Relaxed structures: Y3Zn2Al7

One point defect at a time was put into Y3Zn2Al7: Zn-on-Al antisite (6-fold site); Al-on-Zn antisite; Y vacancy (20-fold site). The perfect cell has 48 atoms. Its lattice was held, and the atoms relaxed.

Y3Zn2Al7 (R-3m), relaxed in r2SCAN:
{"group": "R-3m", "cell": {"a": 5.523, "c": 25.726}, "sites": [["Al", "3b", 0, 0, 0.5], ["Al", "18h", 0.0062, 0.5031, 0.9189], ["Y", "3a", 0, 0, 0], ["Y", "6c", 0, 0, 0.1413], ["Zn", "6c", 0, 0, 0.3351]]}

Y3Zn2Al7 (R-3m), relaxed in PBEsol:
{"group": "R-3m", "cell": {"a": 5.495, "c": 25.594}, "sites": [["Al", "3b", 0, 0, 0.5], ["Al", "18h", 0.0064, 0.5032, 0.9187], ["Y", "3a", 0, 0, 0], ["Y", "6c", 0, 0, 0.1414], ["Zn", "6c", 0, 0, 0.3351]]}

Y3Zn2Al7 (R-3m), relaxed in r2SCAN+SOC:
{"group": "R-3m", "cell": {"a": 5.523, "c": 25.724}, "sites": [["Al", "3b", 0, 0, 0.5], ["Al", "18h", 0.0062, 0.5031, 0.9189], ["Y", "3a", 0, 0, 0], ["Y", "6c", 0, 0, 0.1413], ["Zn", "6c", 0, 0, 0.3351]]}

A neutral Zn-on-Al antisite (6-fold site) in Y3Zn2Al7 (R-3m), 48-atom cell, relaxed in r2SCAN:
{"group": "R-3m", "cell": {"a": 11.045, "c": 25.726}, "sites": [["Al", "9e", 0, 0.5, 0], ["Al", "18h", 0.0817, 0.1635, 0.2478], ["Al", "18h", 0.0842, 0.1684, 0.084], ["Al", "36i", 0.0033, 0.252, 0.5811], ["Y", "3b", 0, 0, 0.5], ["Y", "6c", 0, 0, 0.3589], ["Y", "9d", 0, 0.5, 0.5], ["Y", "18h", 0.0007, 0.5003, 0.3587], ["Zn", "3a", 0, 0, 0], ["Zn", "6c", 0, 0, 0.1642], ["Zn", "18h", 0.0014, 0.5007, 0.8348]]}

A neutral Zn-on-Al antisite (6-fold site) in Y3Zn2Al7 (R-3m), 48-atom cell, relaxed in PBEsol:
{"group": "R-3m", "cell": {"a": 10.989, "c": 25.594}, "sites": [["Al", "9e", 0, 0.5, 0], ["Al", "18h", 0.0817, 0.1633, 0.2479], ["Al", "18h", 0.0842, 0.1685, 0.0836], ["Al", "36i", 0.0034, 0.2521, 0.5812], ["Y", "3b", 0, 0, 0.5], ["Y", "6c", 0, 0, 0.3589], ["Y", "9d", 0, 0.5, 0.5], ["Y", "18h", 0.0007, 0.5004, 0.3587], ["Zn", "3a", 0, 0, 0], ["Zn", "6c", 0, 0, 0.1641], ["Zn", "18h", 0.0018, 0.5009, 0.8348]]}

A neutral Zn-on-Al antisite (6-fold site) in Y3Zn2Al7 (R-3m), 48-atom cell, relaxed in r2SCAN+SOC:
{"group": "R-3m", "cell": {"a": 11.045, "c": 25.724}, "sites": [["Al", "9e", 0, 0.5, 0], ["Al", "18h", 0.0817, 0.1635, 0.2477], ["Al", "18h", 0.0842, 0.1684, 0.084], ["Al", "36i", 0.0033, 0.252, 0.5811], ["Y", "3b", 0, 0, 0.5], ["Y", "6c", 0, 0, 0.3589], ["Y", "9d", 0, 0.5, 0.5], ["Y", "18h", 0.0007, 0.5003, 0.3587], ["Zn", "3a", 0, 0, 0], ["Zn", "6c", 0, 0, 0.1642], ["Zn", "18h", 0.0014, 0.5007, 0.8348]]}

A neutral Al-on-Zn antisite in Y3Zn2Al7 (R-3m), 48-atom cell, relaxed in r2SCAN:
{"group": "R3m", "cell": {"a": 11.045, "c": 25.726}, "sites": [["Al", "3a", 0, 0, 0.4993], ["Al", "3a", 0, 0, 0.6648], ["Al", "9b", 0.0822, 0.1644, 0.7493], ["Al", "9b", 0.0855, 0.1711, 0.584], ["Al", "9b", 0.1634, 0.0817, 0.2521], ["Al", "9b", 0.167, 0.3339, 0.8336], ["Al", "9b", 0.1699, 0.085, 0.4142], ["Al", "18c", 0.003, 0.2512, 0.081], ["Al", "18c", 0.0847, 0.4152, 0.5858], ["Y", "3a", 0, 0, 0.0002], ["Y", "3a", 0, 0, 0.1413], ["Y", "3a", 0, 0, 0.8593], ["Y", "9b", 0.0004, 0.5002, 0.8583], ["Y", "9b", 0.0004, 0.5002, 0.1415], ["Y", "9b", 0.0007, 0.5003, 0.9999], ["Zn", "3a", 0, 0, 0.335], ["Zn", "9b", 0.0036, 0.5018, 0.3352], ["Zn", "9b", 0.1669, 0.3339, 0.9982]]}

A neutral Al-on-Zn antisite in Y3Zn2Al7 (R-3m), 48-atom cell, relaxed in PBEsol:
{"group": "R3m", "cell": {"a": 10.989, "c": 25.594}, "sites": [["Al", "3a", 0, 0, 0.4992], ["Al", "3a", 0, 0, 0.6648], ["Al", "9b", 0.0821, 0.1642, 0.7497], ["Al", "9b", 0.0856, 0.1713, 0.5836], ["Al", "9b", 0.1633, 0.0817, 0.252], ["Al", "9b", 0.167, 0.3341, 0.8337], ["Al", "9b", 0.1701, 0.0851, 0.4144], ["Al", "18c", 0.0031, 0.2512, 0.0812], ["Al", "18c", 0.0848, 0.4152, 0.5856], ["Y", "3a", 0, 0, 0.0002], ["Y", "3a", 0, 0, 0.1413], ["Y", "3a", 0, 0, 0.8593], ["Y", "9b", 0.0004, 0.5002, 0.1415], ["Y", "9b", 0.0005, 0.5002, 0.8583], ["Y", "9b", 0.001, 0.5005, 0.9999], ["Zn", "3a", 0, 0, 0.3351], ["Zn", "9b", 0.0039, 0.5019, 0.3352], ["Zn", "9b", 0.1669, 0.3337, 0.9982]]}

A neutral Al-on-Zn antisite in Y3Zn2Al7 (R-3m), 48-atom cell, relaxed in r2SCAN+SOC:
{"group": "R3m", "cell": {"a": 11.045, "c": 25.724}, "sites": [["Al", "3a", 0, 0, 0.1648], ["Al", "3a", 0, 0, 0.9993], ["Al", "9b", 0.0822, 0.1644, 0.2493], ["Al", "9b", 0.0855, 0.1711, 0.084], ["Al", "9b", 0.1634, 0.0817, 0.7521], ["Al", "9b", 0.167, 0.3339, 0.3336], ["Al", "9b", 0.17, 0.085, 0.9142], ["Al", "18c", 0.003, 0.2512, 0.581], ["Al", "18c", 0.0847, 0.4152, 0.0858], ["Y", "3a", 0, 0, 0.3593], ["Y", "3a", 0, 0, 0.5002], ["Y", "3a", 0, 0, 0.6413], ["Y", "9b", 0.0004, 0.5002, 0.6415], ["Y", "9b", 0.0004, 0.5002, 0.3583], ["Y", "9b", 0.0007, 0.5003, 0.4999], ["Zn", "3a", 0, 0, 0.835], ["Zn", "9b", 0.0035, 0.5018, 0.8352], ["Zn", "9b", 0.1669, 0.3339, 0.4982]]}

A neutral Y vacancy (20-fold site) in Y3Zn2Al7 (R-3m), 48-atom cell, relaxed in r2SCAN:
{"group": "R-3m", "cell": {"a": 11.045, "c": 25.726}, "sites": [["Al", "3b", 0, 0, 0.5], ["Al", "9d", 0, 0.5, 0.5], ["Al", "18h", 0.0823, 0.1646, 0.7468], ["Al", "18h", 0.0849, 0.1699, 0.5862], ["Al", "36i", 0.0038, 0.2566, 0.0827], ["Y", "6c", 0, 0, 0.1375], ["Y", "9e", 0, 0.5, 0], ["Y", "18h", 0.0008, 0.5004, 0.8582], ["Zn", "6c", 0, 0, 0.335], ["Zn", "18h", 0.0221, 0.5111, 0.6649]]}

A neutral Y vacancy (20-fold site) in Y3Zn2Al7 (R-3m), 48-atom cell, relaxed in PBEsol:
{"group": "R-3m", "cell": {"a": 10.989, "c": 25.594}, "sites": [["Al", "3b", 0, 0, 0.5], ["Al", "9d", 0, 0.5, 0.5], ["Al", "18h", 0.0823, 0.1645, 0.747], ["Al", "18h", 0.085, 0.1699, 0.5861], ["Al", "36i", 0.004, 0.2566, 0.0829], ["Y", "6c", 0, 0, 0.1377], ["Y", "9e", 0, 0.5, 0], ["Y", "18h", 0.0007, 0.5004, 0.8582], ["Zn", "6c", 0, 0, 0.335], ["Zn", "18h", 0.0216, 0.5108, 0.6649]]}

A neutral Y vacancy (20-fold site) in Y3Zn2Al7 (R-3m), 48-atom cell, relaxed in r2SCAN+SOC:
{"group": "R-3m", "cell": {"a": 11.045, "c": 25.724}, "sites": [["Al", "3b", 0, 0, 0.5], ["Al", "9d", 0, 0.5, 0.5], ["Al", "18h", 0.0823, 0.1646, 0.7468], ["Al", "18h", 0.0849, 0.1698, 0.5862], ["Al", "36i", 0.0038, 0.2566, 0.0827], ["Y", "6c", 0, 0, 0.1375], ["Y", "9e", 0, 0.5, 0], ["Y", "18h", 0.0008, 0.5004, 0.8582], ["Zn", "6c", 0, 0, 0.335], ["Zn", "18h", 0.0222, 0.5111, 0.6649]]}
